Relaxed structures: TiPBr

One point defect at a time was put into a sheet of TiPBr: P-on-Ti antisite; Br vacancy. The perfect cell has 36 atoms. Its lattice was held, and the atoms relaxed.

A sheet of TiPBr, relaxed in r2SCAN:
36
Lattice="0 12.3504 0 -10.6958 -6.1752 0 0 0 16.0376" pbc="T T F"
P -8.913 -5.146 6.522
P -7.131 -2.058 6.522
P -3.565 -2.058 6.522
P -8.913 1.029 6.522
P -5.348 1.029 6.522
P -1.783 1.029 6.522
P -7.131 4.117 6.522
P -3.565 4.117 6.522
P 0 4.117 6.522
P -5.348 7.204 6.522
P -1.783 7.204 6.522
P 0 10.292 6.522
Ti -8.913 -3.088 7.733
Ti -5.348 -3.088 7.733
Ti -7.131 0 7.733
Ti -3.565 0 7.733
Ti 0 0 7.733
Ti -8.913 3.088 7.733
Ti -5.348 3.088 7.733
Ti -1.783 3.088 7.733
Ti -7.131 6.175 7.733
Ti -3.565 6.175 7.733
Ti 0 6.175 7.733
Ti -1.783 9.263 7.733
Br -7.131 -4.117 9.519
Br -8.913 -1.029 9.519
Br -5.348 -1.029 9.519
Br -1.783 -1.029 9.519
Br -7.131 2.058 9.519
Br -3.565 2.058 9.519
Br 0 2.058 9.519
Br -8.913 5.146 9.519
Br -5.348 5.146 9.519
Br -1.783 5.146 9.519
Br -3.565 8.234 9.519
Br 0 8.234 9.519

A sheet of TiPBr, relaxed in PBEsol:
36
Lattice="0 12.1039 0 -10.4823 -6.052 0 0 0 16.0376" pbc="T T F"
P -8.735 -5.043 6.505
P -6.988 -2.017 6.505
P -3.494 -2.017 6.505
P -8.735 1.009 6.505
P -5.241 1.009 6.505
P -1.747 1.009 6.505
P -6.988 4.035 6.505
P -3.494 4.035 6.505
P 0 4.035 6.505
P -5.241 7.061 6.505
P -1.747 7.061 6.505
P 0 10.087 6.505
Ti -8.735 -3.026 7.751
Ti -5.241 -3.026 7.751
Ti -6.988 0 7.751
Ti -3.494 0 7.751
Ti 0 0 7.751
Ti -8.735 3.026 7.751
Ti -5.241 3.026 7.751
Ti -1.747 3.026 7.751
Ti -6.988 6.052 7.751
Ti -3.494 6.052 7.751
Ti 0 6.052 7.751
Ti -1.747 9.078 7.751
Br -6.988 -4.035 9.518
Br -8.735 -1.009 9.518
Br -5.241 -1.009 9.518
Br -1.747 -1.009 9.518
Br -6.988 2.017 9.518
Br -3.494 2.017 9.518
Br 0 2.017 9.518
Br -8.735 5.043 9.518
Br -5.241 5.043 9.518
Br -1.747 5.043 9.518
Br -3.494 8.069 9.518
Br 0 8.069 9.518

A neutral P-on-Ti antisite in a sheet of TiPBr, 36-atom cell, spin-polarized, relaxed in r2SCAN:
36
Lattice="0 12.3504 0 -10.6958 -6.1752 0 0 0 16.0376" pbc="T T F"
P -8.89 -5.132 6.538
P -7.172 -2.067 6.547
P -3.642 -2.103 6.512
P -5.32 0.997 6.547
P -1.806 1.043 6.538
P -8.899 1.069 6.547
P -7.054 4.072 6.512
P -3.524 4.109 6.547
P 0 4.205 6.512
P -5.376 7.172 6.547
P -1.796 7.245 6.547
P 0 10.265 6.538
P 0 0 6.892
Ti -5.433 -3.137 7.771
Ti -8.997 -3.002 7.787
Ti -3.598 -0.116 7.787
Ti -7.131 0 7.758
Ti -5.263 3.038 7.771
Ti -8.797 3.117 7.787
Ti -1.699 3.174 7.787
Ti -7.098 6.06 7.787
Ti -3.565 6.175 7.758
Ti 0 6.274 7.771
Ti -1.899 9.292 7.787
Br -7.165 -4.137 9.522
Br -5.398 -1.058 9.548
Br -1.893 -1.093 9.518
Br -8.913 -0.972 9.548
Br -7.081 2.03 9.548
Br -3.53 2.038 9.522
Br 0 2.186 9.518
Br -8.803 5.082 9.518
Br -5.298 5.117 9.548
Br -1.782 5.203 9.548
Br -3.615 8.205 9.548
Br 0 8.274 9.522

A neutral P-on-Ti antisite in a sheet of TiPBr, 36-atom cell, spin-polarized, relaxed in PBEsol:
36
Lattice="0 12.1039 0 -10.4823 -6.052 0 0 0 16.0376" pbc="T T F"
P -8.672 -5.007 6.539
P -3.585 -2.07 6.493
P -7.022 -2.02 6.526
P -8.721 1.039 6.526
P -5.222 0.981 6.526
P -1.811 1.045 6.539
P -6.897 3.982 6.493
P -3.461 4.032 6.526
P 0 4.14 6.493
P -5.26 7.033 6.526
P -1.761 7.091 6.526
P 0 10.013 6.539
P 0 0 6.852
Ti -5.329 -3.077 7.8
Ti -8.811 -2.913 7.8
Ti -3.554 -0.122 7.8
Ti -6.988 0 7.79
Ti -8.6 3.035 7.8
Ti -5.153 2.975 7.8
Ti -1.672 3.139 7.8
Ti -6.928 5.93 7.8
Ti -3.494 6.052 7.79
Ti 0 6.153 7.8
Ti -1.883 9.087 7.8
Br -7.031 -4.06 9.522
Br -1.826 -1.054 9.485
Br -3.451 1.992 9.522
Br 0 2.109 9.485
Br -8.656 4.998 9.485
Br 0 8.119 9.522
Br -5.292 -1.042 9.564
Br -8.739 -0.948 9.564
Br -6.934 1.99 9.564
Br -5.191 5.01 9.564
Br -1.744 5.104 9.564
Br -3.548 8.042 9.564

A neutral Br vacancy in a sheet of TiPBr, 36-atom cell, spin-polarized, relaxed in r2SCAN:
35
Lattice="0 12.3504 0 -10.6958 -6.1752 0 0 0 16.0376" pbc="T T F"
P -7.038 -2.005 6.452
P -3.539 -2.035 6.525
P -8.92 0.995 6.525
P -5.314 1.04 6.525
P -7.157 4.14 6.525
P -3.658 4.17 6.452
P -5.382 7.215 6.525
P -1.775 7.17 6.525
P 0 10.185 6.452
P -8.991 -5.101 6.599
P -1.705 1.074 6.599
P 0 4.027 6.599
Ti -8.735 -2.985 7.677
Ti -7.085 0.038 7.732
Ti -3.508 0.033 7.737
Ti -8.903 3.029 7.732
Ti -5.404 3.108 7.732
Ti -1.961 3.19 7.677
Ti 0 6.11 7.737
Ti -7.187 6.208 7.737
Ti -3.611 6.214 7.732
Ti -1.793 9.204 7.732
Ti -5.292 9.283 7.732
Ti 0 12.145 7.677
Br -7.192 -4.088 9.527
Br -8.919 -1.097 9.527
Br -5.321 -1.013 9.522
Br -1.727 -0.99 9.527
Br -7.131 2.058 9.537
Br -3.503 2.087 9.527
Br -1.777 5.078 9.527
Br -8.969 5.185 9.527
Br -5.375 5.162 9.522
Br -3.565 8.234 9.537
Br 0 8.202 9.522

A neutral Br vacancy in a sheet of TiPBr, 36-atom cell, spin-polarized, relaxed in PBEsol:
35
Lattice="0 12.1039 0 -10.4823 -6.052 0 0 0 16.0376" pbc="T T F"
P -6.891 -1.961 6.439
P -3.592 4.091 6.439
P 0 9.974 6.439
P -3.477 -1.989 6.509
P -8.751 0.98 6.509
P -5.208 1.009 6.509
P -7.005 4.063 6.509
P -1.731 7.032 6.509
P -5.274 7.061 6.509
P -8.831 -4.988 6.571
P -1.651 1.064 6.571
P 0 3.924 6.571
Ti -8.552 -2.92 7.694
Ti -1.93 3.132 7.694
Ti 0 11.893 7.694
Ti -6.951 0.045 7.754
Ti -3.423 0.041 7.752
Ti -8.715 2.972 7.754
Ti -5.298 3.036 7.754
Ti 0 5.97 7.752
Ti -7.059 6.093 7.752
Ti -3.531 6.096 7.754
Ti -1.767 9.024 7.754
Ti -5.184 9.088 7.754
Br -7.041 -4.006 9.527
Br -8.737 -1.069 9.527
Br -5.208 -0.989 9.515
Br -1.696 -0.977 9.527
Br -6.988 2.017 9.541
Br -3.441 2.046 9.527
Br -1.745 4.983 9.527
Br -8.787 5.075 9.527
Br -5.274 5.063 9.515
Br 0 8.031 9.515
Br -3.494 8.069 9.541
